Relaxed structures: ScGaAl2N4

A uniaxial stress strained ScGaAl2N4 along [001]. Positive strain is tensile. The atoms and the rest of the lattice relaxed, so that the only stress is the imposed one.

ScGaAl2N4 (P-42m), relaxed in WC (GPAW):
{"group": "P-42m", "cell": {"a": 4.524, "c": 4.584}, "sites": [["Al", "2f", 0, 0.5, 0.5], ["Ga", "1a", 0, 0, 0], ["N", "4n", 0.2448, 0.2448, 0.2703], ["Sc", "1d", 0.5, 0.5, 0]]}

ScGaAl2N4 (P-42m), relaxed in AM05 (SIESTA):
{"group": "P-42m", "cell": {"a": 4.523, "c": 4.57}, "sites": [["Al", "2f", 0, 0.5, 0.5], ["Ga", "1a", 0, 0, 0], ["N", "4n", 0.2433, 0.2433, 0.2684], ["Sc", "1d", 0.5, 0.5, 0]]}

ScGaAl2N4 (P-42m), -1.5% uniaxial strain along [001], relaxed in r2SCAN (VASP):
{"group": "P-42m", "cell": {"a": 4.541, "c": 4.503}, "sites": [["Al", "2f", 0, 0.5, 0.5], ["Ga", "1a", 0, 0, 0], ["N", "4n", 0.2419, 0.2419, 0.2709], ["Sc", "1d", 0.5, 0.5, 0]]}

ScGaAl2N4 (P-42m), -1.5% uniaxial strain along [001], relaxed in PBEsol (Quantum ESPRESSO):
{"group": "P-42m", "cell": {"a": 4.537, "c": 4.495}, "sites": [["Al", "2f", 0, 0.5, 0.5], ["Ga", "1a", 0, 0, 0], ["N", "4n", 0.2426, 0.2426, 0.2688], ["Sc", "1d", 0.5, 0.5, 0]]}

ScGaAl2N4 (P-42m), -1.5% uniaxial strain along [001], relaxed in WC (GPAW):
{"group": "P-42m", "cell": {"a": 4.551, "c": 4.515}, "sites": [["Al", "2f", 0, 0.5, 0.5], ["Ga", "1a", 0, 0, 0], ["N", "4n", 0.2447, 0.2447, 0.2706], ["Sc", "1d", 0.5, 0.5, 0]]}

ScGaAl2N4 (P-42m), -1.5% uniaxial strain along [001], relaxed in AM05 (SIESTA):
{"group": "P-42m", "cell": {"a": 4.55, "c": 4.501}, "sites": [["Al", "2f", 0, 0.5, 0.5], ["Ga", "1a", 0, 0, 0], ["N", "4n", 0.2432, 0.2432, 0.2686], ["Sc", "1d", 0.5, 0.5, 0]]}

ScGaAl2N4 (P-42m), -3% uniaxial strain along [001], relaxed in r2SCAN (VASP):
{"group": "P-42m", "cell": {"a": 4.568, "c": 4.434}, "sites": [["Al", "2f", 0, 0.5, 0.5], ["Ga", "1a", 0, 0, 0], ["N", "4n", 0.2418, 0.2418, 0.2712], ["Sc", "1d", 0.5, 0.5, 0]]}

ScGaAl2N4 (P-42m), -3% uniaxial strain along [001], relaxed in PBEsol (Quantum ESPRESSO):
{"group": "P-42m", "cell": {"a": 4.565, "c": 4.427}, "sites": [["Al", "2f", 0, 0.5, 0.5], ["Ga", "1a", 0, 0, 0], ["N", "4n", 0.2425, 0.2425, 0.2691], ["Sc", "1d", 0.5, 0.5, 0]]}

ScGaAl2N4 (P-42m), -3% uniaxial strain along [001], relaxed in WC (GPAW):
{"group": "P-42m", "cell": {"a": 4.579, "c": 4.446}, "sites": [["Al", "2f", 0, 0.5, 0.5], ["Ga", "1a", 0, 0, 0], ["N", "4n", 0.2446, 0.2446, 0.2709], ["Sc", "1d", 0.5, 0.5, 0]]}

ScGaAl2N4 (P-42m), -3% uniaxial strain along [001], relaxed in AM05 (SIESTA):
{"group": "P-42m", "cell": {"a": 4.578, "c": 4.433}, "sites": [["Al", "2f", 0, 0.5, 0.5], ["Ga", "1a", 0, 0, 0], ["N", "4n", 0.2432, 0.2432, 0.2689], ["Sc", "1d", 0.5, 0.5, 0]]}

ScGaAl2N4 (P-42m), -4.5% uniaxial strain along [001], relaxed in r2SCAN (VASP):
{"group": "P-42m", "cell": {"a": 4.597, "c": 4.366}, "sites": [["Al", "2f", 0, 0.5, 0.5], ["Ga", "1a", 0, 0, 0], ["N", "4n", 0.2418, 0.2418, 0.2715], ["Sc", "1d", 0.5, 0.5, 0]]}

ScGaAl2N4 (P-42m), -4.5% uniaxial strain along [001], relaxed in PBEsol (Quantum ESPRESSO):
{"group": "P-42m", "cell": {"a": 4.594, "c": 4.358}, "sites": [["Al", "2f", 0, 0.5, 0.5], ["Ga", "1a", 0, 0, 0], ["N", "4n", 0.2425, 0.2425, 0.2693], ["Sc", "1d", 0.5, 0.5, 0]]}

ScGaAl2N4 (P-42m), -4.5% uniaxial strain along [001], relaxed in WC (GPAW):
{"group": "P-42m", "cell": {"a": 4.609, "c": 4.378}, "sites": [["Al", "2f", 0, 0.5, 0.5], ["Ga", "1a", 0, 0, 0], ["N", "4n", 0.2446, 0.2446, 0.2713], ["Sc", "1d", 0.5, 0.5, 0]]}

ScGaAl2N4 (P-42m), -4.5% uniaxial strain along [001], relaxed in AM05 (SIESTA):
{"group": "P-42m", "cell": {"a": 4.608, "c": 4.364}, "sites": [["Al", "2f", 0, 0.5, 0.5], ["Ga", "1a", 0, 0, 0], ["N", "4n", 0.2431, 0.2431, 0.2691], ["Sc", "1d", 0.5, 0.5, 0]]}

ScGaAl2N4 (P-42m), -4.5% uniaxial strain along [001], other dimensions held, relaxed in r2SCAN (VASP):
{"group": "P-42m", "cell": {"a": 4.515, "c": 4.366}, "sites": [["Al", "2f", 0, 0.5, 0.5], ["Ga", "1a", 0, 0, 0], ["N", "4n", 0.2415, 0.2415, 0.2716], ["Sc", "1d", 0.5, 0.5, 0]]}

ScGaAl2N4 (P-42m), -4.5% uniaxial strain along [001], other dimensions held, relaxed in PBEsol (Quantum ESPRESSO):
{"group": "P-42m", "cell": {"a": 4.51, "c": 4.358}, "sites": [["Al", "2f", 0, 0.5, 0.5], ["Ga", "1a", 0, 0, 0], ["N", "4n", 0.2422, 0.2422, 0.2695], ["Sc", "1d", 0.5, 0.5, 0]]}

ScGaAl2N4 (P-42m), -4.5% uniaxial strain along [001], other dimensions held, relaxed in WC (GPAW):
{"group": "P-42m", "cell": {"a": 4.524, "c": 4.378}, "sites": [["Al", "2f", 0, 0.5, 0.5], ["Ga", "1a", 0, 0, 0], ["N", "4n", 0.2445, 0.2445, 0.2716], ["Sc", "1d", 0.5, 0.5, 0]]}

ScGaAl2N4 (P-42m), -4.5% uniaxial strain along [001], other dimensions held, relaxed in AM05 (SIESTA):
{"group": "P-42m", "cell": {"a": 4.523, "c": 4.364}, "sites": [["Al", "2f", 0, 0.5, 0.5], ["Ga", "1a", 0, 0, 0], ["N", "4n", 0.2428, 0.2428, 0.2693], ["Sc", "1d", 0.5, 0.5, 0]]}
